Computed properties of RbK5F6 (C2/m)

This crystal was modelled from KF (Fm-3m) by replacing 16.7% of the K by Rb in an ordered pattern.

Structure relaxed by PBEsol in a DFT program. Also run on that structure: the hybrid HSEsol. Relaxed separately: the machine-learned potential PET-MAD-S 1.6+D3(BJ) and r2SCAN.

Computing times, on virtual CPUs of a shared Intel Xeon (Granite Rapids) server
Method | k-points | One run
PBEsol | 5×4×5 | 1.9 min on 1 CPU
r2SCAN | 5×4×5 | 64 s on 1 CPU
HSEsol | 3×2×3 | 4.6 min on 1 CPU
PET-MAD-S 1.6+D3(BJ) | n/a | under 1 s on 1 CPU
One run is the wall time to compute the 12-atom cell from scratch, at fixed geometry with those k-points, plus any analysis of its bands, orbitals and charges, which differs between methods.

The crystal is monoclinic (C2/m). Its primitive cell in extended XYZ format, in Å:
12
Lattice="5.3608 0.0004 3.791 -2.6784 1.896 5.6839 2.6804 -5.6863 1.895" pbc="T T T"
F 2.678 -0.05 7.535
F 5.372 -1.948 5.722
F -0.009 -1.842 5.648
F 2.685 -3.74 3.835
F 2.744 -3.79 7.596
F 2.618 0 3.774
Rb 0 0 0
K 0.001 0.001 3.789
K 2.68 -1.895 1.895
K 2.681 -1.895 5.685
K 5.361 -3.791 3.791
K 5.362 -3.79 7.58

Rb has 6 F at 2.74 to 2.75 Å; K has 6 F at 2.61 to 2.69 Å.

Property | PBEsol | HSEsol | PET-MAD-S 1.6+D3(BJ) | r2SCAN
Band gap (eV) | 6.04 | 8.06 | n/a | 6.80
Formation energy (eV/atom) | −2.704 | n/a | −3.002 | −2.914
Volume per atom (Å³) | 19.25 | n/a | 19.05 | 19.40
Bulk modulus (GPa) | 32 | n/a | 36 | n/a
Harmonic-mean electron mass (m_e) | 0.524 | n/a | n/a | 0.532
Shear modulus (GPa) | 17 | n/a | 20 | n/a
Debye temperature from elasticity (K) | 305 | n/a | 330 | n/a

In PBEsol the gap is nearly direct in this ordered cell; the valence edge is mainly F p.

At 0 K, PBEsol finds no imaginary vibration at the zone centre. Its PBEsol energy of mixing from KF and RbF in the Fm-3m structure is +4 meV/atom.